Relaxed structures: TaMo2

In TaMo2, one Mo atom in 18 was replaced by Mn, Fe or Pb. All runs used one cell of 27 atoms, in which the atoms and the lattice relaxed.

TaMo2 (I4/mmm), relaxed in r2SCAN:
{"group": "I4/mmm", "cell": {"a": 3.189, "c": 9.625}, "sites": [["Mo", "4e", 0, 0, 0.3293], ["Ta", "2a", 0, 0, 0]]}

TaMo2 (I4/mmm), relaxed in r2SCAN+rVV10:
{"group": "I4/mmm", "cell": {"a": 3.181, "c": 9.602}, "sites": [["Mo", "4e", 0, 0, 0.3294], ["Ta", "2a", 0, 0, 0]]}

TaMo2 (I4/mmm), relaxed in HSE06:
{"group": "I4/mmm", "cell": {"a": 3.177, "c": 9.599}, "sites": [["Mo", "4e", 0, 0, 0.3287], ["Ta", "2a", 0, 0, 0]]}

TaMo2 (I4/mmm), relaxed in HSE12s:
{"group": "I4/mmm", "cell": {"a": 3.172, "c": 9.594}, "sites": [["Mo", "4e", 0, 0, 0.3284], ["Ta", "2a", 0, 0, 0]]}

Mn substituting for Mo in TaMo2 (I4/mmm), 1 in 18, relaxed in r2SCAN:
{"group": "I4mm", "cell": {"a": 9.536, "c": 9.604}, "sites": [["Mn", "2a", 0, 0, 0.0019], ["Mo", "2a", 0, 0, 0.6627], ["Mo", "8c", 0.1652, 0.1652, 0.1609], ["Mo", "8c", 0.1669, 0.1669, 0.5041], ["Mo", "8d", 0, 0.3321, 0.0043], ["Mo", "8d", 0, 0.3331, 0.6631], ["Ta", "2a", 0, 0, 0.3306], ["Ta", "8c", 0.1646, 0.1646, 0.8357], ["Ta", "8d", 0, 0.333, 0.3332]]}

Mn substituting for Mo in TaMo2 (I4/mmm), 1 in 18, relaxed in PBEsol:
{"group": "I4mm", "cell": {"a": 9.48, "c": 9.533}, "sites": [["Mn", "2a", 0, 0, 0.0023], ["Mo", "2a", 0, 0, 0.6631], ["Mo", "8c", 0.1653, 0.1653, 0.1612], ["Mo", "8c", 0.1668, 0.1668, 0.5039], ["Mo", "8d", 0, 0.3321, 0.004], ["Mo", "8d", 0, 0.3331, 0.6633], ["Ta", "2a", 0, 0, 0.3308], ["Ta", "8c", 0.1648, 0.1648, 0.8355], ["Ta", "8d", 0, 0.333, 0.3332]]}

Mn substituting for Mo in TaMo2 (I4/mmm), 1 in 18, relaxed in r2SCAN+rVV10:
{"group": "I4mm", "cell": {"a": 9.512, "c": 9.578}, "sites": [["Mn", "2a", 0, 0, 0.0019], ["Mo", "2a", 0, 0, 0.6628], ["Mo", "8c", 0.1652, 0.1652, 0.1609], ["Mo", "8c", 0.1668, 0.1668, 0.5041], ["Mo", "8d", 0, 0.3321, 0.0042], ["Mo", "8d", 0, 0.3331, 0.6631], ["Ta", "2a", 0, 0, 0.3306], ["Ta", "8c", 0.1646, 0.1646, 0.8357], ["Ta", "8d", 0, 0.333, 0.3332]]}

Mn substituting for Mo in TaMo2 (I4/mmm), 1 in 18, relaxed in HSE06:
{"group": "I4mm", "cell": {"a": 9.499, "c": 9.582}, "sites": [["Mn", "2a", 0, 0, 0.0012], ["Mo", "2a", 0, 0, 0.6614], ["Mo", "8c", 0.1651, 0.1651, 0.1601], ["Mo", "8c", 0.1669, 0.1669, 0.5047], ["Mo", "8d", 0, 0.3325, 0.0051], ["Mo", "8d", 0, 0.333, 0.6626], ["Ta", "2a", 0, 0, 0.3306], ["Ta", "8c", 0.1641, 0.1641, 0.8361], ["Ta", "8d", 0, 0.3329, 0.3331]]}

Mn substituting for Mo in TaMo2 (I4/mmm), 1 in 18, relaxed in HSE12s:
{"group": "I4mm", "cell": {"a": 9.49, "c": 9.583}, "sites": [["Mn", "2a", 0, 0, 0.0013], ["Mo", "2a", 0, 0, 0.6605], ["Mo", "8c", 0.165, 0.165, 0.1596], ["Mo", "8c", 0.167, 0.167, 0.505], ["Mo", "8d", 0, 0.3328, 0.0055], ["Mo", "8d", 0, 0.3329, 0.6623], ["Ta", "2a", 0, 0, 0.3307], ["Ta", "8c", 0.164, 0.164, 0.8363], ["Ta", "8d", 0, 0.3328, 0.3331]]}

Fe substituting for Mo in TaMo2 (I4/mmm), 1 in 18, spin-polarized, relaxed in r2SCAN:
{"group": "I4mm", "cell": {"a": 9.544, "c": 9.611}, "sites": [["Fe", "2a", 0, 0, 0.005], ["Mo", "2a", 0, 0, 0.6615], ["Mo", "8c", 0.1659, 0.1659, 0.1613], ["Mo", "8c", 0.167, 0.167, 0.5037], ["Mo", "8d", 0, 0.3327, 0.0043], ["Mo", "8d", 0, 0.3329, 0.6631], ["Ta", "2a", 0, 0, 0.3306], ["Ta", "8c", 0.1649, 0.1649, 0.8351], ["Ta", "8d", 0, 0.333, 0.3331]]}

Fe substituting for Mo in TaMo2 (I4/mmm), 1 in 18, spin-polarized, relaxed in PBEsol:
{"group": "I4mm", "cell": {"a": 9.483, "c": 9.528}, "sites": [["Fe", "2a", 0, 0, 0.0012], ["Mo", "2a", 0, 0, 0.6625], ["Mo", "8c", 0.1656, 0.1656, 0.1615], ["Mo", "8c", 0.1669, 0.1669, 0.5037], ["Mo", "8d", 0, 0.3323, 0.0041], ["Mo", "8d", 0, 0.3329, 0.6635], ["Ta", "2a", 0, 0, 0.3304], ["Ta", "8c", 0.1647, 0.1647, 0.8356], ["Ta", "8d", 0, 0.3329, 0.3331]]}

Fe substituting for Mo in TaMo2 (I4/mmm), 1 in 18, spin-polarized, relaxed in r2SCAN+rVV10:
{"group": "I4mm", "cell": {"a": 9.52, "c": 9.586}, "sites": [["Fe", "2a", 0, 0, 0.0048], ["Mo", "2a", 0, 0, 0.6616], ["Mo", "8c", 0.1659, 0.1659, 0.1613], ["Mo", "8c", 0.1669, 0.1669, 0.5037], ["Mo", "8d", 0, 0.3327, 0.0042], ["Mo", "8d", 0, 0.3329, 0.6632], ["Ta", "2a", 0, 0, 0.3306], ["Ta", "8c", 0.1649, 0.1649, 0.8352], ["Ta", "8d", 0, 0.333, 0.3331]]}

Fe substituting for Mo in TaMo2 (I4/mmm), 1 in 18, spin-polarized, relaxed in HSE06:
{"group": "I4mm", "cell": {"a": 9.515, "c": 9.596}, "sites": [["Fe", "2a", 0, 0, 0.007], ["Mo", "2a", 0, 0, 0.6606], ["Mo", "8c", 0.1665, 0.1665, 0.1611], ["Mo", "8c", 0.167, 0.167, 0.5043], ["Mo", "8d", 0, 0.3328, 0.0049], ["Mo", "8d", 0, 0.3328, 0.6624], ["Ta", "2a", 0, 0, 0.3308], ["Ta", "8c", 0.1652, 0.1652, 0.8346], ["Ta", "8d", 0, 0.333, 0.3331]]}

Fe substituting for Mo in TaMo2 (I4/mmm), 1 in 18, spin-polarized, relaxed in HSE12s:
{"group": "I4mm", "cell": {"a": 9.508, "c": 9.598}, "sites": [["Fe", "2a", 0, 0, 0.0084], ["Mo", "2a", 0, 0, 0.6604], ["Mo", "8c", 0.1669, 0.1669, 0.5046], ["Mo", "8c", 0.1671, 0.1671, 0.1612], ["Mo", "8d", 0, 0.3325, 0.0052], ["Mo", "8d", 0, 0.3329, 0.6619], ["Ta", "2a", 0, 0, 0.3307], ["Ta", "8c", 0.1656, 0.1656, 0.834], ["Ta", "8d", 0, 0.3332, 0.3332]]}

Pb substituting for Mo in TaMo2 (I4/mmm), 1 in 18, relaxed in r2SCAN:
{"group": "I4mm", "cell": {"a": 9.629, "c": 9.674}, "sites": [["Mo", "2a", 0, 0, 0.6587], ["Mo", "8c", 0.166, 0.166, 0.5035], ["Mo", "8c", 0.1718, 0.1718, 0.1672], ["Mo", "8d", 0, 0.3333, 0.6622], ["Mo", "8d", 0, 0.3351, 0.0043], ["Pb", "2a", 0, 0, 0.0062], ["Ta", "2a", 0, 0, 0.3319], ["Ta", "8c", 0.1711, 0.1711, 0.8297], ["Ta", "8d", 0, 0.3338, 0.3339]]}

Pb substituting for Mo in TaMo2 (I4/mmm), 1 in 18, relaxed in PBEsol:
{"group": "I4mm", "cell": {"a": 9.57, "c": 9.604}, "sites": [["Mo", "2a", 0, 0, 0.6584], ["Mo", "8c", 0.166, 0.166, 0.5031], ["Mo", "8c", 0.1721, 0.1721, 0.1676], ["Mo", "8d", 0, 0.3331, 0.6625], ["Mo", "8d", 0, 0.3356, 0.0039], ["Pb", "2a", 0, 0, 0.0071], ["Ta", "2a", 0, 0, 0.332], ["Ta", "8c", 0.1709, 0.1709, 0.8298], ["Ta", "8d", 0, 0.3338, 0.3337]]}

Pb substituting for Mo in TaMo2 (I4/mmm), 1 in 18, relaxed in r2SCAN+rVV10:
{"group": "I4mm", "cell": {"a": 9.604, "c": 9.648}, "sites": [["Mo", "2a", 0, 0, 0.6589], ["Mo", "8c", 0.166, 0.166, 0.5034], ["Mo", "8c", 0.1717, 0.1717, 0.1671], ["Mo", "8d", 0, 0.3332, 0.6623], ["Mo", "8d", 0, 0.335, 0.0043], ["Pb", "2a", 0, 0, 0.0062], ["Ta", "2a", 0, 0, 0.3318], ["Ta", "8c", 0.171, 0.171, 0.8298], ["Ta", "8d", 0, 0.3338, 0.3339]]}

Pb substituting for Mo in TaMo2 (I4/mmm), 1 in 18, relaxed in HSE06:
{"group": "I4mm", "cell": {"a": 9.594, "c": 9.651}, "sites": [["Mo", "2a", 0, 0, 0.6584], ["Mo", "8c", 0.166, 0.166, 0.5044], ["Mo", "8c", 0.1719, 0.1719, 0.1664], ["Mo", "8d", 0, 0.3335, 0.6612], ["Mo", "8d", 0, 0.3349, 0.0053], ["Pb", "2a", 0, 0, 0.0065], ["Ta", "2a", 0, 0, 0.3315], ["Ta", "8c", 0.1714, 0.1714, 0.8294], ["Ta", "8d", 0, 0.3338, 0.3342]]}

Pb substituting for Mo in TaMo2 (I4/mmm), 1 in 18, relaxed in HSE12s:
{"group": "I4mm", "cell": {"a": 9.582, "c": 9.647}, "sites": [["Mo", "2a", 0, 0, 0.6581], ["Mo", "8c", 0.166, 0.166, 0.5047], ["Mo", "8c", 0.1719, 0.1719, 0.166], ["Mo", "8d", 0, 0.3335, 0.6609], ["Mo", "8d", 0, 0.3347, 0.0057], ["Pb", "2a", 0, 0, 0.0064], ["Ta", "2a", 0, 0, 0.3315], ["Ta", "8c", 0.1715, 0.1715, 0.8294], ["Ta", "8d", 0, 0.3338, 0.3343]]}
